Relaxed structures: ZrNbN2

In ZrNbN2, every Zr atom was replaced by Ti, Mo or Hf. Each began in the structure of ZrNbN2, and the atoms and the lattice relaxed within its symmetry.

MoNbN2 (P4/mmm), held on the lattice of ZrNbN2, spin-polarized, relaxed in PBEsol (GPAW):
{"group": "P4/mmm", "cell": {"a": 3.152, "c": 4.455}, "sites": [["Mo", "1b", 0, 0, 0.5], ["N", "1a", 0, 0, 0], ["N", "1d", 0.5, 0.5, 0.5], ["Nb", "1c", 0.5, 0.5, 0]]}
